Crystal record: Au2AlF5 (I4mm)

Au2AlF5 was derived from In2AlF5 (I4mm) by replacing In by Au.

Method
The geometry is from rev-vdW-DF2 (VASP, 520 eV cutoff) under symmetry constraints. Single-point runs followed with mTASK (VASP). Values from r2SCAN+rVV10 (VASP) follow a separate relaxation.

Computing times, on virtual CPUs of a shared AMD EPYC server
Method | k-points | One run
rev-vdW-DF2 (VASP) | 9×9×9 | 2.3 min on 8 CPUs
r2SCAN+rVV10 (VASP) | 9×9×9 | 2.2 min on 12 CPUs
mTASK (VASP) | 9×9×9 | 26 min on 2 CPUs
One run is the wall time to compute the 8-atom cell from scratch, at fixed geometry with those k-points, plus any analysis of its bands, orbitals and charges, which differs between methods.

The cell's proportions changed by 72% as it relaxed. A machine-learned potential finds that this structure, once disturbed, distorts and gains at least 87 meV per atom. mTASK is a more strongly nonlocal form of the meta-GGA TASK, made for the gaps of low-dimensional materials. The density of states is a broadened average over interpolated bands, and can be 20% or more from the value at the Fermi level itself.

Properties
Method | Formation energy (eV/atom) | Volume per atom (Å³) | Density of states at E_F (states/eV per atom)
rev-vdW-DF2 | −1.885 | 14.82 | 0.19
r2SCAN+rVV10 | −2.034 | 14.41 | 0.14
mTASK | n/a | n/a | 0.09

It has no band gap in rev-vdW-DF2, and the states at the Fermi level are mainly Au d.

Stability
At 0 K, local-orbital optB88-vdW in the program SIESTA finds it unstable, with imaginary vibration at the zone centre (down to 247i cm⁻¹).

Structure
data_Au2AlF5
_symmetry_space_group_name_H-M 'I4mm'
_symmetry_Int_Tables_number 107
_cell_length_a 6.585
_cell_length_b 6.585
_cell_length_c 5.466
_cell_angle_alpha 90
_cell_angle_beta 90
_cell_angle_gamma 90
loop_
_atom_site_label
_atom_site_fract_x
_atom_site_fract_y
_atom_site_fract_z
F1 0 0 0.4956
F2 0.1866 0.1866 0.0975
Al1 0 0 0.1849
Au1 0 0.5 0.0822